Relaxed structures: CdGeAs2

In CdGeAs2, one Cd atom in 8 was replaced by Si or Zr. All runs used one cell of 32 atoms, in which the atoms and the lattice relaxed.

Si substituting for Cd in CdGeAs2 (I-42d), 1 in 8, relaxed in r2SCAN (VASP):
{"group": "I-4", "cell": {"a": 8.454, "c": 22.554}, "sites": [["As", "8g", 0.0113, 0.2566, 0.6932], ["As", "8g", 0.0118, 0.733, 0.9407], ["As", "8g", 0.0151, 0.2357, 0.1866], ["As", "8g", 0.0175, 0.7447, 0.4329], ["Cd", "2a", 0, 0, 0], ["Cd", "2b", 0, 0, 0.5], ["Cd", "2c", 0, 0.5, 0.25], ["Cd", "8g", 0.245, 0.2515, 0.8745], ["Ge", "4e", 0, 0, 0.2485], ["Ge", "4f", 0, 0.5, 0.0059], ["Ge", "8g", 0.2384, 0.7465, 0.8739], ["Si", "2d", 0, 0.5, 0.75]]}

Si substituting for Cd in CdGeAs2 (I-42d), 1 in 8, relaxed in PBEsol (VASP):
{"group": "I-4", "cell": {"a": 8.415, "c": 22.528}, "sites": [["As", "8g", 0.0098, 0.2552, 0.6929], ["As", "8g", 0.0109, 0.734, 0.9408], ["As", "8g", 0.0131, 0.2376, 0.1866], ["As", "8g", 0.0147, 0.7458, 0.4329], ["Cd", "2a", 0, 0, 0], ["Cd", "2b", 0, 0, 0.5], ["Cd", "2c", 0, 0.5, 0.25], ["Cd", "8g", 0.2436, 0.252, 0.8745], ["Ge", "4e", 0, 0, 0.2482], ["Ge", "4f", 0, 0.5, 0.0062], ["Ge", "8g", 0.2394, 0.7466, 0.874], ["Si", "2d", 0, 0.5, 0.75]]}

Zr substituting for Cd in CdGeAs2 (I-42d), 1 in 8, spin-polarized, relaxed in r2SCAN (VASP):
{"group": "I-4", "cell": {"a": 8.484, "c": 22.681}, "sites": [["As", "8g", 0.0118, 0.7359, 0.4376], ["As", "8g", 0.014, 0.7359, 0.9379], ["As", "8g", 0.0151, 0.2363, 0.187], ["As", "8g", 0.0167, 0.2368, 0.6884], ["Cd", "2a", 0, 0, 0], ["Cd", "2b", 0, 0, 0.5], ["Cd", "2c", 0, 0.5, 0.25], ["Cd", "8g", 0.2481, 0.2506, 0.8745], ["Ge", "4e", 0, 0, 0.2487], ["Ge", "4f", 0, 0.5, 0.0001], ["Ge", "8g", 0.249, 0.7492, 0.3761], ["Zr", "2d", 0, 0.5, 0.75]]}

Zr substituting for Cd in CdGeAs2 (I-42d), 1 in 8, spin-polarized, relaxed in PBEsol (VASP):
{"group": "I-4", "cell": {"a": 8.437, "c": 22.706}, "sites": [["As", "8g", 0.0087, 0.7381, 0.4371], ["As", "8g", 0.0115, 0.7374, 0.9382], ["As", "8g", 0.0145, 0.2379, 0.1871], ["As", "8g", 0.0174, 0.2395, 0.6885], ["Cd", "2a", 0, 0, 0], ["Cd", "2b", 0, 0, 0.5], ["Cd", "2c", 0, 0.5, 0.25], ["Cd", "8g", 0.2465, 0.2512, 0.8735], ["Ge", "4e", 0, 0, 0.2487], ["Ge", "4f", 0, 0.5, 0.0007], ["Ge", "8g", 0.2487, 0.2504, 0.1233], ["Zr", "2d", 0, 0.5, 0.75]]}
